Relaxed structures: CuInO2

Hydrostatic pressure was applied to CuInO2. The atoms and the lattice relaxed at each pressure.

CuInO2 (P4mm), unstable to distortion according to a learned potential, relaxed in PBEsol (GPAW):
{"group": "P4mm", "cell": {"a": 3.936, "c": 3.112}, "sites": [["Cu", "1b", 0.5, 0.5, 0.8565], ["In", "1a", 0, 0, 0.2956], ["O", "2c", 0, 0.5, 0.924]]}

CuInO2 (P4mm), at 3 GPa, relaxed in PBEsol (GPAW) (doubtful):
{"group": "P4mm", "cell": {"a": 3.913, "c": 3.016}, "sites": [["Cu", "1b", 0.5, 0.5, 0.8557], ["In", "1a", 0, 0, 0.3308], ["O", "2c", 0, 0.5, 0.9068]]}

CuInO2 (P4mm), at 6 GPa, relaxed in PBEsol (GPAW) (doubtful):
{"group": "P4mm", "cell": {"a": 3.897, "c": 2.958}, "sites": [["Cu", "1b", 0.5, 0.5, 0.8657], ["In", "1a", 0, 0, 0.3621], ["O", "2c", 0, 0.5, 0.8861]]}

CuInO2 (P4mm), at 9 GPa, relaxed in PBEsol (GPAW) (doubtful):
{"group": "P4mm", "cell": {"a": 3.884, "c": 2.925}, "sites": [["Cu", "1b", 0.5, 0.5, 0.8732], ["In", "1a", 0, 0, 0.3737], ["O", "2c", 0, 0.5, 0.8765]]}

CuInO2 (P4mm), at 12 GPa, relaxed in PBEsol (GPAW) (doubtful):
{"group": "P4mm", "cell": {"a": 3.871, "c": 2.897}, "sites": [["Cu", "1b", 0.5, 0.5, 0.8746], ["In", "1a", 0, 0, 0.3746], ["O", "2c", 0, 0.5, 0.8754]]}
